Relaxed structures: KAg2SbSe4

Films of KAg2SbSe4 with (100) faces were cut to different thicknesses. Each has the bulk's composition, and bare surfaces. Indices refer to the conventional cell of the ordered crystal (I-42m). The in-plane lattice was held at the bulk's, and all atoms relaxed.

The (100) surface of KAg2SbSe4 (I-42m), 7.0 Å film, relaxed in HSE06 (doubtful: the cells may differ in a second way, such as a distortion that only some of them made, so their differences needn't come from the stated change):
16
Lattice="7.1167 0 0 0 9.3993 0 0 0 19.3954" pbc="T T F"
Se 2.15 1.524 6.437
Se 4.967 7.875 6.437
Sb 3.558 0 7.79
K 3.558 4.7 7.775
Ag 0.198 1.529 8.083
Ag 6.919 7.87 8.083
Se 5.043 1.422 9.257
Se 2.074 7.977 9.257
Se 1.485 3.278 10.138
Se 5.632 6.122 10.138
Ag 3.756 3.17 11.312
Ag 3.361 6.229 11.312
K 0 0 11.62
Sb 0 4.7 11.606
Se 5.708 3.175 12.959
Se 1.409 6.224 12.959

The (100) surface of KAg2SbSe4 (I-42m), 7.0 Å film, relaxed in PBEsol (doubtful: the cells may differ in a second way, such as a distortion that only some of them made, so their differences needn't come from the stated change):
16
Lattice="7.0122 0 0 0 9.1488 0 0 0 19.3954" pbc="T T F"
Se 2.05 1.495 6.469
Se 4.962 7.654 6.469
K 3.506 4.574 7.721
Sb 3.506 0 7.82
Ag 0.278 1.445 8.267
Ag 6.734 7.704 8.267
Se 5.003 1.425 9.323
Se 2.009 7.723 9.323
Se 1.497 3.149 10.073
Se 5.515 6 10.073
Ag 3.785 3.13 11.128
Ag 3.228 6.019 11.128
Sb 0 4.574 11.575
K 0 0 11.675
Se 5.556 3.08 12.927
Se 1.456 6.069 12.927

The (100) surface of KAg2SbSe4 (I-42m), 7.0 Å film, relaxed in r2SCAN (doubtful: the cells may differ in a second way, such as a distortion that only some of them made, so their differences needn't come from the stated change):
16
Lattice="7.1623 0 0 0 9.014 0 0 0 19.3954" pbc="T T F"
Se 2.115 1.479 6.404
Se 5.047 7.535 6.404
Sb 3.581 0 7.754
K 3.581 4.507 7.771
Ag 0.224 1.454 8.126
Ag 6.938 7.56 8.126
Se 5.075 1.438 9.228
Se 2.087 7.576 9.228
Se 1.494 3.069 10.168
Se 5.668 5.945 10.168
Ag 3.805 3.053 11.269
Ag 3.357 5.961 11.269
K 0 0 11.624
Sb 0 4.507 11.641
Se 5.697 3.028 12.992
Se 1.466 5.986 12.992

The (100) surface of KAg2SbSe4 (I-42m), 10.5 Å film, relaxed in HSE06 (doubtful: the cells may differ in a second way, such as a distortion that only some of them made, so their differences needn't come from the stated change):
24
Lattice="7.1167 0 0 0 9.3993 0 0 0 22.9014" pbc="T T F"
Se 2.12 1.488 6.337
Se 4.997 7.911 6.337
Sb 3.558 0 7.7
K 3.558 4.7 7.779
Ag 0.147 1.517 7.946
Ag 6.97 7.882 7.946
Se 5.005 1.472 9.147
Se 2.112 7.927 9.147
Se 1.44 3.25 10.009
Se 5.677 6.149 10.009
K 0 0 11.451
Ag 3.558 2.898 11.451
Sb 0 4.7 11.451
Ag 3.558 6.502 11.451
Se 5.677 3.25 12.893
Se 1.44 6.149 12.893
Se 2.112 1.472 13.754
Se 5.005 7.927 13.754
Ag 6.97 1.517 14.955
Ag 0.147 7.882 14.955
K 3.558 4.7 15.123
Sb 3.558 0 15.201
Se 4.997 1.488 16.564
Se 2.12 7.911 16.564

The (100) surface of KAg2SbSe4 (I-42m), 10.5 Å film, relaxed in PBEsol (doubtful: the cells may differ in a second way, such as a distortion that only some of them made, so their differences needn't come from the stated change):
24
Lattice="7.0122 0 0 0 9.1488 0 0 0 22.9014" pbc="T T F"
Se 2.002 1.431 6.425
Se 5.01 7.717 6.425
Sb 3.506 0 7.798
K 3.506 4.574 7.799
Ag 0.174 1.448 8.148
Ag 6.838 7.701 8.148
Se 4.923 1.528 9.256
Se 2.089 7.621 9.256
Se 1.451 3.12 9.982
Se 5.561 6.029 9.982
K 0 0 11.451
Ag 3.506 2.884 11.451
Sb 0 4.574 11.451
Ag 3.506 6.265 11.451
Se 5.561 3.12 12.919
Se 1.451 6.029 12.919
Se 2.089 1.528 13.645
Se 4.923 7.621 13.645
Ag 6.838 1.448 14.754
Ag 0.174 7.701 14.754
Sb 3.506 0 15.104
K 3.506 4.574 15.102
Se 5.01 1.431 16.476
Se 2.002 7.717 16.476

The (100) surface of KAg2SbSe4 (I-42m), 10.5 Å film, relaxed in r2SCAN (doubtful: the cells may differ in a second way, such as a distortion that only some of them made, so their differences needn't come from the stated change):
24
Lattice="7.1623 0 0 0 9.014 0 0 0 22.9014" pbc="T T F"
Se 2.098 1.452 6.316
Se 5.064 7.562 6.316
Sb 3.581 0 7.684
K 3.581 4.507 7.725
Ag 0.154 1.445 7.967
Ag 7.008 7.569 7.967
Se 5.039 1.484 9.132
Se 2.123 7.53 9.132
Se 1.465 3.072 10.001
Se 5.698 5.942 10.001
K 0 0 11.451
Ag 3.581 2.931 11.451
Sb 0 4.507 11.451
Ag 3.581 6.083 11.451
Se 5.698 3.072 12.901
Se 1.465 5.942 12.901
Se 2.123 1.484 13.769
Se 5.039 7.53 13.769
Ag 7.008 1.445 14.934
Ag 0.154 7.569 14.934
Sb 3.581 0 15.218
K 3.581 4.507 15.177
Se 5.064 1.452 16.585
Se 2.098 7.562 16.585

The (100) surface of KAg2SbSe4 (I-42m), 14.0 Å film, relaxed in HSE06 (doubtful: the cells may differ in a second way, such as a distortion that only some of them made, so their differences needn't come from the stated change):
32
Lattice="7.1167 0 0 0 9.3993 0 0 0 26.4074" pbc="T T F"
Se 2.115 1.482 6.331
Se 5.002 7.917 6.331
Sb 3.558 0 7.688
K 3.558 4.7 7.702
Ag 0.189 1.533 8.011
Ag 6.927 7.866 8.011
Se 5.011 1.45 9.154
Se 2.106 7.95 9.154
Se 1.475 3.297 9.942
Se 5.642 6.103 9.942
Ag 3.6 2.732 11.355
Sb 0 4.7 11.392
Ag 3.517 6.667 11.355
K 0 0 11.5
Se 5.729 3.203 12.824
Se 1.388 6.197 12.824
Se 2.17 1.497 13.584
Se 4.947 7.902 13.584
K 3.558 4.7 14.907
Sb 3.558 0 15.016
Ag 0.042 1.968 15.053
Ag 7.075 7.432 15.053
Se 5.034 1.403 16.465
Se 2.083 7.996 16.465
Se 1.453 3.25 17.254
Se 5.664 6.149 17.254
Ag 3.748 3.167 18.396
Ag 3.369 6.233 18.396
K 0 0 18.705
Sb 0 4.7 18.719
Se 5.673 3.217 20.076
Se 1.443 6.182 20.076

The (100) surface of KAg2SbSe4 (I-42m), 14.0 Å film, relaxed in PBEsol (doubtful: the cells may differ in a second way, such as a distortion that only some of them made, so their differences needn't come from the stated change):
32
Lattice="7.0122 0 0 0 9.1488 0 0 0 26.4074" pbc="T T F"
Se 2.014 1.452 6.426
Se 4.998 7.697 6.426
K 3.506 4.574 7.714
Sb 3.506 0 7.789
Ag 0.22 1.446 8.194
Ag 6.792 7.703 8.194
Se 4.951 1.494 9.262
Se 2.062 7.655 9.262
Se 1.494 3.17 9.958
Se 5.518 5.979 9.958
Ag 3.62 2.938 11.318
Ag 3.392 6.211 11.318
Sb 0 4.574 11.441
K 0 0 11.541
Se 5.636 3.038 12.872
Se 1.377 6.111 12.872
Se 2.129 1.537 13.535
Se 4.883 7.612 13.535
K 3.506 4.574 14.866
Sb 3.506 0 14.967
Ag 0.114 1.637 15.089
Ag 6.898 7.512 15.089
Se 5 1.405 16.449
Se 2.012 7.744 16.449
Se 1.444 3.081 17.145
Se 5.568 6.068 17.145
Ag 3.726 3.129 18.214
Ag 3.286 6.02 18.214
Sb 0 4.574 18.618
K 0 0 18.694
Se 5.52 3.123 19.981
Se 1.492 6.026 19.981

The (100) surface of KAg2SbSe4 (I-42m), 14.0 Å film, relaxed in r2SCAN (doubtful: the cells may differ in a second way, such as a distortion that only some of them made, so their differences needn't come from the stated change):
32
Lattice="7.1623 0 0 0 9.014 0 0 0 26.4074" pbc="T T F"
Se 2.097 1.451 6.247
Se 5.066 7.563 6.247
Sb 3.581 0 7.611
K 3.581 4.507 7.615
Ag 0.176 1.449 7.931
Ag 6.986 7.565 7.931
Se 5.045 1.476 9.067
Se 2.118 7.538 9.067
Se 1.483 3.101 9.921
Se 5.679 5.913 9.921
Ag 3.661 2.942 11.281
Ag 3.501 6.072 11.281
K 0 0 11.419
Sb 0 4.507 11.388
Se 5.735 3.028 12.813
Se 1.427 5.986 12.813
Se 2.154 1.479 13.595
Se 5.008 7.535 13.595
Sb 3.581 0 15.019
K 3.581 4.507 14.988
Ag 0.08 1.565 15.126
Ag 7.082 7.449 15.126
Se 5.064 1.406 16.487
Se 2.098 7.608 16.487
Se 1.464 3.031 17.341
Se 5.699 5.983 17.341
Ag 3.757 3.058 18.476
Ag 3.405 5.956 18.476
K 0 0 18.792
Sb 0 4.507 18.796
Se 5.678 3.056 20.16
Se 1.485 5.958 20.16

The (100) surface of KAg2SbSe4 (I-42m), 17.5 Å film, relaxed in HSE06 (doubtful: the cells may differ in a second way, such as a distortion that only some of them made, so their differences needn't come from the stated change):
40
Lattice="7.1167 0 0 0 9.3993 0 0 0 29.9134" pbc="T T F"
Se 2.114 1.481 6.27
Se 5.003 7.919 6.27
Sb 3.558 0 7.632
K 3.558 4.7 7.676
Ag 0.167 1.529 7.918
Ag 6.95 7.87 7.918
Se 5.003 1.467 9.09
Se 2.114 7.933 9.09
Se 1.458 3.28 9.903
Se 5.659 6.119 9.903
Ag 3.572 2.759 11.343
Ag 3.545 6.64 11.343
K 0 0 11.398
Sb 0 4.7 11.353
Se 5.706 3.225 12.789
Se 1.411 6.174 12.789
Se 2.139 1.46 13.518
Se 4.978 7.94 13.518
Sb 3.558 0 14.957
Ag 0 1.991 14.957
K 3.558 4.7 14.957
Ag 0 7.409 14.957
Se 4.978 1.46 16.395
Se 2.139 7.94 16.395
Se 1.411 3.225 17.124
Se 5.706 6.174 17.124
K 0 0 18.515
Ag 3.545 2.759 18.57
Sb 0 4.7 18.561
Ag 3.572 6.64 18.57
Se 5.659 3.28 20.011
Se 1.458 6.119 20.011
Se 2.114 1.467 20.824
Se 5.003 7.933 20.824
Ag 6.95 1.529 21.995
Ag 0.167 7.87 21.995
K 3.558 4.7 22.237
Sb 3.558 0 22.282
Se 5.003 1.481 23.643
Se 2.114 7.919 23.643

The (100) surface of KAg2SbSe4 (I-42m), 17.5 Å film, relaxed in PBEsol (doubtful: the cells may differ in a second way, such as a distortion that only some of them made, so their differences needn't come from the stated change):
40
Lattice="7.0122 0 0 0 9.1488 0 0 0 29.9134" pbc="T T F"
Se 2.005 1.439 6.403
Se 5.008 7.709 6.403
K 3.506 4.574 7.728
Sb 3.506 0 7.769
Ag 0.199 1.45 8.154
Ag 6.814 7.699 8.154
Se 4.934 1.514 9.234
Se 2.078 7.635 9.234
Se 1.483 3.152 9.949
Se 5.529 5.996 9.949
Ag 3.573 2.897 11.366
Sb 0 4.574 11.424
Ag 3.44 6.252 11.366
K 0 0 11.46
Se 5.615 3.064 12.871
Se 1.397 6.085 12.871
Se 2.089 1.492 13.512
Se 4.924 7.657 13.512
Sb 3.506 0 14.957
Ag 0 1.605 14.957
K 3.506 4.574 14.957
Ag 0 7.544 14.957
Se 4.924 1.492 16.401
Se 2.089 7.657 16.401
Se 1.397 3.064 17.042
Se 5.615 6.085 17.042
K 0 0 18.453
Ag 3.44 2.897 18.548
Sb 0 4.574 18.49
Ag 3.573 6.252 18.548
Se 5.529 3.152 19.964
Se 1.483 5.996 19.964
Se 2.078 1.514 20.679
Se 4.934 7.635 20.679
Ag 6.814 1.45 21.76
Ag 0.199 7.699 21.76
Sb 3.506 0 22.145
K 3.506 4.574 22.185
Se 5.008 1.439 23.511
Se 2.005 7.709 23.511

The (100) surface of KAg2SbSe4 (I-42m), 17.5 Å film, relaxed in r2SCAN (doubtful: the cells may differ in a second way, such as a distortion that only some of them made, so their differences needn't come from the stated change):
40
Lattice="7.1623 0 0 0 9.014 0 0 0 29.9134" pbc="T T F"
Se 2.095 1.45 6.165
Se 5.067 7.564 6.165
Sb 3.581 0 7.531
K 3.581 4.507 7.545
Ag 0.167 1.449 7.839
Ag 6.995 7.565 7.839
Se 5.041 1.482 8.983
Se 2.121 7.532 8.983
Se 1.479 3.095 9.843
Se 5.683 5.919 9.843
Ag 3.639 2.934 11.232
Ag 3.524 6.08 11.232
K 0 0 11.312
Sb 0 4.507 11.308
Se 5.727 3.037 12.739
Se 1.435 5.977 12.739
Se 2.137 1.454 13.516
Se 5.025 7.56 13.516
Sb 3.581 0 14.957
Ag 0 1.544 14.957
K 3.581 4.507 14.957
Ag 0 7.47 14.957
Se 5.025 1.454 16.398
Se 2.137 7.56 16.398
Se 1.435 3.037 17.174
Se 5.727 5.977 17.174
K 0 0 18.601
Sb 0 4.507 18.606
Ag 3.524 2.934 18.681
Ag 3.639 6.08 18.681
Se 5.683 3.095 20.07
Se 1.479 5.919 20.07
Se 2.121 1.482 20.93
Se 5.041 7.532 20.93
Ag 6.995 1.449 22.074
Ag 0.167 7.565 22.074
Sb 3.581 0 22.383
K 3.581 4.507 22.368
Se 5.067 1.45 23.748
Se 2.095 7.564 23.748
